Relaxed structures: Ta2AuAl

In Ta2AuAl, one Al atom in 8 was replaced by Ge, In or Hg. All runs used one cell of 32 atoms, in which the atoms and the lattice relaxed.

Ge substituting for Al in Ta2AuAl (P4/mmm), 1 in 8, relaxed in r2SCAN (VASP):
{"group": "I4/mmm", "cell": {"a": 8.105, "c": 16.363}, "sites": [["Al", "2b", 0, 0, 0.5], ["Al", "4c", 0, 0.5, 0], ["Al", "8h", 0.2463, 0.2463, 0.5], ["Au", "4d", 0, 0.5, 0.25], ["Au", "4e", 0, 0, 0.2488], ["Au", "8f", 0.25, 0.25, 0.25], ["Ge", "2a", 0, 0, 0], ["Ta", "16n", 0, 0.2498, 0.1182], ["Ta", "16n", 0, 0.2503, 0.3807]]}

Ge substituting for Al in Ta2AuAl (P4/mmm), 1 in 8, relaxed in PBEsol (VASP):
{"group": "I4/mmm", "cell": {"a": 8.082, "c": 16.189}, "sites": [["Al", "2b", 0, 0, 0.5], ["Al", "4c", 0, 0.5, 0], ["Al", "8h", 0.2464, 0.2464, 0.5], ["Au", "4d", 0, 0.5, 0.25], ["Au", "4e", 0, 0, 0.2488], ["Au", "8f", 0.25, 0.25, 0.25], ["Ge", "2a", 0, 0, 0], ["Ta", "16n", 0, 0.2498, 0.1188], ["Ta", "16n", 0, 0.2503, 0.38]]}

In substituting for Al in Ta2AuAl (P4/mmm), 1 in 8, relaxed in r2SCAN (VASP):
{"group": "I4/mmm", "cell": {"a": 8.124, "c": 16.503}, "sites": [["Al", "2b", 0, 0, 0.5], ["Al", "4c", 0, 0.5, 0], ["Al", "8h", 0.2467, 0.2467, 0.5], ["Au", "4d", 0, 0.5, 0.25], ["Au", "4e", 0, 0, 0.249], ["Au", "8f", 0.25, 0.25, 0.25], ["In", "2a", 0, 0, 0], ["Ta", "16n", 0, 0.2493, 0.3803], ["Ta", "16n", 0, 0.2542, 0.1214]]}

In substituting for Al in Ta2AuAl (P4/mmm), 1 in 8, relaxed in PBEsol (VASP):
{"group": "I4/mmm", "cell": {"a": 8.1, "c": 16.311}, "sites": [["Al", "2b", 0, 0, 0.5], ["Al", "4c", 0, 0.5, 0], ["Al", "8h", 0.247, 0.247, 0.5], ["Au", "4d", 0, 0.5, 0.25], ["Au", "4e", 0, 0, 0.2489], ["Au", "8f", 0.25, 0.25, 0.25], ["In", "2a", 0, 0, 0], ["Ta", "16n", 0, 0.2493, 0.3796], ["Ta", "16n", 0, 0.2541, 0.122]]}

Hg substituting for Al in Ta2AuAl (P4/mmm), 1 in 8, relaxed in r2SCAN (VASP):
{"group": "I4/mmm", "cell": {"a": 8.114, "c": 16.519}, "sites": [["Al", "2b", 0, 0, 0.5], ["Al", "4c", 0, 0.5, 0], ["Al", "8h", 0.2478, 0.2478, 0.5], ["Au", "4d", 0, 0.5, 0.25], ["Au", "4e", 0, 0, 0.2493], ["Au", "8f", 0.25, 0.25, 0.25], ["Hg", "2a", 0, 0, 0], ["Ta", "16n", 0, 0.2497, 0.3805], ["Ta", "16n", 0, 0.254, 0.122]]}

Hg substituting for Al in Ta2AuAl (P4/mmm), 1 in 8, relaxed in PBEsol (VASP):
{"group": "I4/mmm", "cell": {"a": 8.082, "c": 16.366}, "sites": [["Al", "2b", 0, 0, 0.5], ["Al", "4c", 0, 0.5, 0], ["Al", "8h", 0.2484, 0.2484, 0.5], ["Au", "4d", 0, 0.5, 0.25], ["Au", "4e", 0, 0, 0.2496], ["Au", "8f", 0.25, 0.25, 0.25], ["Hg", "2a", 0, 0, 0], ["Ta", "16n", 0, 0.2497, 0.3799], ["Ta", "16n", 0, 0.2537, 0.1226]]}
